Relaxed structures: VIr7

One point defect at a time was put into VIr7: V vacancy; Ir vacancy (next to 12 Ir); N interstitial. The perfect cell has 32 atoms. Its lattice was held, and the atoms relaxed.

VIr7 (Fm-3m), relaxed in PBEsol:
{"group": "Fm-3m", "cell": {"a": 7.625}, "sites": [["Ir", "4b", 0, 0, 0.5], ["Ir", "24d", 0, 0.25, 0.25], ["V", "4a", 0, 0, 0]]}

VIr7 (Fm-3m), relaxed in r2SCAN+D3(BJ):
{"group": "Fm-3m", "cell": {"a": 7.626}, "sites": [["Ir", "4b", 0, 0, 0.5], ["Ir", "24d", 0, 0.25, 0.25], ["V", "4a", 0, 0, 0]]}

A neutral V vacancy in VIr7 (Fm-3m), 32-atom cell, relaxed in r2SCAN:
{"group": "Pm-3m", "cell": {"a": 7.654}, "sites": [["Ir", "1b", 0.5, 0.5, 0.5], ["Ir", "3d", 0, 0, 0.5], ["Ir", "12i", 0, 0.252, 0.252], ["Ir", "12j", 0.2503, 0.2503, 0.5], ["V", "3c", 0, 0.5, 0.5]]}

A neutral V vacancy in VIr7 (Fm-3m), 32-atom cell, relaxed in PBEsol:
{"group": "Pm-3m", "cell": {"a": 7.625}, "sites": [["Ir", "1b", 0.5, 0.5, 0.5], ["Ir", "3d", 0, 0, 0.5], ["Ir", "12i", 0, 0.2516, 0.2516], ["Ir", "12j", 0.2502, 0.2502, 0.5], ["V", "3c", 0, 0.5, 0.5]]}

A neutral V vacancy in VIr7 (Fm-3m), 32-atom cell, relaxed in r2SCAN+D3(BJ):
{"group": "Pm-3m", "cell": {"a": 7.626}, "sites": [["Ir", "1b", 0.5, 0.5, 0.5], ["Ir", "3d", 0, 0, 0.5], ["Ir", "12i", 0, 0.2515, 0.2515], ["Ir", "12j", 0.2503, 0.2503, 0.5], ["V", "3c", 0, 0.5, 0.5]]}

A neutral Ir vacancy (next to 12 Ir) in VIr7 (Fm-3m), 32-atom cell, relaxed in r2SCAN:
{"group": "Pm-3m", "cell": {"a": 7.654}, "sites": [["Ir", "3d", 0, 0, 0.5], ["Ir", "12i", 0, 0.2508, 0.2508], ["Ir", "12j", 0.2501, 0.2501, 0.5], ["V", "1a", 0, 0, 0], ["V", "3c", 0, 0.5, 0.5]]}

A neutral Ir vacancy (next to 12 Ir) in VIr7 (Fm-3m), 32-atom cell, relaxed in PBEsol:
{"group": "Pm-3m", "cell": {"a": 7.625}, "sites": [["Ir", "3d", 0, 0, 0.5], ["Ir", "12i", 0, 0.2507, 0.2507], ["Ir", "12j", 0.2503, 0.2503, 0.5], ["V", "1a", 0, 0, 0], ["V", "3c", 0, 0.5, 0.5]]}

A neutral Ir vacancy (next to 12 Ir) in VIr7 (Fm-3m), 32-atom cell, relaxed in r2SCAN+D3(BJ):
{"group": "Pm-3m", "cell": {"a": 7.626}, "sites": [["Ir", "3d", 0, 0, 0.5], ["Ir", "12i", 0, 0.2507, 0.2507], ["Ir", "12j", 0.2504, 0.2504, 0.5], ["V", "1a", 0, 0, 0], ["V", "3c", 0, 0.5, 0.5]]}

A neutral N interstitial in VIr7 (Fm-3m), 32-atom cell, relaxed in r2SCAN:
{"group": "R3m", "cell": {"a": 10.824, "c": 13.257}, "sites": [["Ir", "3a", 0, 0, 0.0035], ["Ir", "9b", 0.0834, 0.1668, 0.1698], ["Ir", "9b", 0.0835, 0.167, 0.6707], ["Ir", "9b", 0.1668, 0.0834, 0.837], ["Ir", "9b", 0.1671, 0.3342, 0.3369], ["Ir", "9b", 0.1906, 0.0953, 0.3299], ["Ir", "18c", 0.082, 0.4153, 0.1707], ["Ir", "18c", 0.087, 0.4166, 0.6715], ["N", "3a", 0, 0, 0.3827], ["V", "3a", 0, 0, 0.5196], ["V", "9b", 0.0001, 0.5, 0.5026]]}

A neutral N interstitial in VIr7 (Fm-3m), 32-atom cell, relaxed in PBEsol:
{"group": "R3m", "cell": {"a": 10.783, "c": 13.206}, "sites": [["Ir", "3a", 0, 0, 0.0036], ["Ir", "9b", 0.0834, 0.1667, 0.1698], ["Ir", "9b", 0.0836, 0.1672, 0.6708], ["Ir", "9b", 0.1668, 0.0834, 0.837], ["Ir", "9b", 0.167, 0.334, 0.3369], ["Ir", "9b", 0.1902, 0.0951, 0.3302], ["Ir", "18c", 0.0823, 0.4155, 0.1707], ["Ir", "18c", 0.0868, 0.4167, 0.6713], ["N", "3a", 0, 0, 0.383], ["V", "3a", 0, 0, 0.52], ["V", "9b", 0.0003, 0.5002, 0.5025]]}

A neutral N interstitial in VIr7 (Fm-3m), 32-atom cell, relaxed in r2SCAN+D3(BJ):
{"group": "R3m", "cell": {"a": 10.785, "c": 13.209}, "sites": [["Ir", "3a", 0, 0, 0.0035], ["Ir", "9b", 0.0834, 0.1667, 0.1698], ["Ir", "9b", 0.0836, 0.1671, 0.6708], ["Ir", "9b", 0.1668, 0.0834, 0.837], ["Ir", "9b", 0.167, 0.3341, 0.3369], ["Ir", "9b", 0.1905, 0.0953, 0.3299], ["Ir", "18c", 0.0821, 0.4154, 0.1707], ["Ir", "18c", 0.0869, 0.4166, 0.6714], ["N", "3a", 0, 0, 0.383], ["V", "3a", 0, 0, 0.5198], ["V", "9b", 0.0002, 0.5001, 0.5025]]}
